Relaxed structures: Zr2CN

The C and N atoms of Zr2CN were arranged in different patterns on the sites that they share. All patterns used one cell of 16 atoms with 8 of these sites, and the atoms and the lattice relaxed.

Zr2CN (Imma), relaxed in PBEsol (Quantum ESPRESSO):
{"group": "Imma", "cell": {"a": 6.522, "b": 9.225, "c": 6.521}, "sites": [["C", "4a", 0, 0, 0], ["C", "4d", 0.25, 0.25, 0.75], ["N", "4b", 0, 0, 0.5], ["N", "4c", 0.25, 0.25, 0.25], ["Zr", "4e", 0, 0.25, 0.0001], ["Zr", "4e", 0, 0.25, 0.5023], ["Zr", "8g", 0.25, 0.0006, 0.75]]}

Zr2CN (Fd-3m), relaxed in PBEsol (Quantum ESPRESSO):
{"group": "Fd-3m", "origin": 2, "cell": {"a": 9.227}, "sites": [["C", "16d", 0, 0, 0.5], ["N", "16c", 0, 0, 0], ["Zr", "32e", 0.0005, 0.0005, 0.7495]]}
